Crystal record: LaAu4Pd (F-43m)

This crystal was built from LaPt4Pd (F-43m) by replacing Pt by Au.

How was it computed?
r2SCAN: meta-GGA DFT (our DFT code), gave the structure
HSE06: hybrid DFT (our DFT code), relaxed for itself

Computing times, on virtual CPUs of a shared AMD EPYC server
Method | k-points | One run
r2SCAN (our DFT code) | 8×8×8 | 45 s on 1 CPU
TM (VASP) | 8×8×8 | not given
revTPSS (VASP) | 8×8×8 | not given
HSE06 (our DFT code) | 7×7×7 | 81 s on 6 CPUs
HISS (our DFT code) | 7×7×7 | 82 s on 6 CPUs
One run is the wall time to compute the 6-atom cell from scratch, at fixed geometry with those k-points, plus any analysis of its bands, orbitals and charges, which differs between methods.

The plasma energy is the unscreened one, from the bands' slopes on the Fermi surface, which was sampled on a fine grid of its own, and not on the k-mesh. It is not the plasmon's energy, which is shifted by transitions between bands. Among metals that have been measured, Drude fits to optical data mostly come within 10% of such values for simple and noble metals. They are up to about 40% lower for transition metals and their compounds, and lower still for strongly correlated ones. Spin-orbit coupling can matter with Au: in tests on metals with 5d elements, it lowered the plasma energy by 5% typically and 17% at most. The resistivity is only the part that phonons cause in a perfect, ordered crystal, by the Boltzmann equation with harmonic phonons and no thermal expansion. In tests, half of 74 compounds measured 1.1 to 2 times r2SCAN's value, or 1.2 to 2.1 times PBEsol's, in part from their defects. A quarter measured more, carbides often several times as much, and a few about a third less than was computed. Spin-orbit coupling is left out, and can matter with Au: in tests with Ta, W, Re, Ir and Pt, leaving it out put the resistivity 4 to 36% low. HSE06 tends to make a metal's bands too wide and its moments too large, so a GGA is often nearer to measurement.

What does the calculation predict?
Property | r2SCAN | HSE06
Formation energy (eV/atom) | −0.549 | −0.569
Volume per atom (Å³) | 19.98 | 20.01
Resistivity from phonons at 300 K (mean over directions), in μΩ cm | 52.7 | n/a
Drude plasma energy (mean over directions), in eV | 4.38 | n/a

It has no band gap in r2SCAN. It has none in HSE06 or HISS either. PBEsol in our DFT code disagrees on the resistivity from phonons at 300 K (mean over directions), giving 37.5 μΩ cm.

What is known of its stability?
At 0 K, r2SCAN finds no imaginary vibration in a supercell of 48 atoms.

Where are the atoms?
The crystal is cubic (F-43m). Its primitive cell in extended XYZ format, in Å:
6
Lattice="0 3.9138 3.9138 3.9138 0 3.9138 3.9138 3.9138 0" pbc="T T T"
Pd 5.871 5.871 5.871
La 0 0 0
Au 4.886 2.942 4.886
Au 4.886 4.886 2.942
Au 2.942 2.942 2.942
Au 2.942 4.886 4.886